Relaxed structures: AuAlTe2

In AuAlTe2, every Au atom was replaced by Cu, Ag or In. Each began in the structure of AuAlTe2, and the atoms and the lattice relaxed within its symmetry.

AgAlTe2 (R-3m), held on the lattice of AuAlTe2, relaxed in PBE:
{"group": "R-3m", "cell": {"a": 4.115, "c": 20.124}, "sites": [["Ag", "3b", 0, 0, 0.5], ["Al", "3a", 0, 0, 0], ["Te", "6c", 0, 0, 0.2558]]}
